Relaxed structures: ScZnGaO4

Biaxial strain was applied to ScZnGaO4 in the (0001) plane. Positive strain is tensile. Indices refer to the conventional cell of the ordered crystal (R3m). The atoms and the rest of the lattice relaxed, so that the only stress is the imposed one.

ScZnGaO4 (R3m), -1.2% biaxial strain in the (0001) plane, relaxed in r2SCAN (VASP):
{"group": "R3m", "cell": {"a": 3.242, "c": 25.837}, "sites": [["Ga", "3a", 0, 0, 0.2138], ["O", "3a", 0, 0, 0.137], ["O", "3a", 0, 0, 0.2903], ["O", "3a", 0, 0, 0.7029], ["O", "3a", 0, 0, 0.8812], ["Sc", "3a", 0, 0, 0.9961], ["Zn", "3a", 0, 0, 0.7786]]}

ScZnGaO4 (R3m), -1.2% biaxial strain in the (0001) plane, relaxed in PBEsol (VASP):
{"group": "R3m", "cell": {"a": 3.234, "c": 25.795}, "sites": [["Ga", "3a", 0, 0, 0.7861], ["O", "3a", 0, 0, 0.1183], ["O", "3a", 0, 0, 0.2974], ["O", "3a", 0, 0, 0.7094], ["O", "3a", 0, 0, 0.863], ["Sc", "3a", 0, 0, 0.0039], ["Zn", "3a", 0, 0, 0.2218]]}

ScZnGaO4 (R3m), +1.2% biaxial strain in the (0001) plane, relaxed in r2SCAN (VASP):
{"group": "R3m", "cell": {"a": 3.321, "c": 25.284}, "sites": [["Ga", "3a", 0, 0, 0.7861], ["O", "3a", 0, 0, 0.1188], ["O", "3a", 0, 0, 0.2978], ["O", "3a", 0, 0, 0.7092], ["O", "3a", 0, 0, 0.8638], ["Sc", "3a", 0, 0, 0.004], ["Zn", "3a", 0, 0, 0.2203]]}

ScZnGaO4 (R3m), +1.2% biaxial strain in the (0001) plane, relaxed in PBEsol (VASP):
{"group": "R3m", "cell": {"a": 3.313, "c": 25.222}, "sites": [["Ga", "3a", 0, 0, 0.786], ["O", "3a", 0, 0, 0.1184], ["O", "3a", 0, 0, 0.2981], ["O", "3a", 0, 0, 0.7089], ["O", "3a", 0, 0, 0.8639], ["Sc", "3a", 0, 0, 0.0041], ["Zn", "3a", 0, 0, 0.2206]]}

ScZnGaO4 (R3m), +2.4% biaxial strain in the (0001) plane, relaxed in r2SCAN (VASP):
{"group": "R3m", "cell": {"a": 3.36, "c": 24.992}, "sites": [["Ga", "3a", 0, 0, 0.7861], ["O", "3a", 0, 0, 0.119], ["O", "3a", 0, 0, 0.2981], ["O", "3a", 0, 0, 0.709], ["O", "3a", 0, 0, 0.8642], ["Sc", "3a", 0, 0, 0.004], ["Zn", "3a", 0, 0, 0.2196]]}

ScZnGaO4 (R3m), +2.4% biaxial strain in the (0001) plane, relaxed in PBEsol (VASP):
{"group": "R3m", "cell": {"a": 3.352, "c": 24.928}, "sites": [["Ga", "3a", 0, 0, 0.214], ["O", "3a", 0, 0, 0.1357], ["O", "3a", 0, 0, 0.2914], ["O", "3a", 0, 0, 0.7016], ["O", "3a", 0, 0, 0.8816], ["Sc", "3a", 0, 0, 0.9958], ["Zn", "3a", 0, 0, 0.78]]}

ScZnGaO4 (R3m), +2.4% biaxial strain in the (0001) plane, other dimensions held, relaxed in r2SCAN (VASP):
{"group": "R3m", "cell": {"a": 3.36, "c": 25.567}, "sites": [["Ga", "3a", 0, 0, 0.786], ["O", "3a", 0, 0, 0.1188], ["O", "3a", 0, 0, 0.298], ["O", "3a", 0, 0, 0.7093], ["O", "3a", 0, 0, 0.8635], ["Sc", "3a", 0, 0, 0.0042], ["Zn", "3a", 0, 0, 0.2203]]}

ScZnGaO4 (R3m), +2.4% biaxial strain in the (0001) plane, other dimensions held, relaxed in PBEsol (VASP):
{"group": "R3m", "cell": {"a": 3.352, "c": 25.511}, "sites": [["Ga", "3a", 0, 0, 0.214], ["O", "3a", 0, 0, 0.1364], ["O", "3a", 0, 0, 0.2911], ["O", "3a", 0, 0, 0.7017], ["O", "3a", 0, 0, 0.8817], ["Sc", "3a", 0, 0, 0.9957], ["Zn", "3a", 0, 0, 0.7794]]}
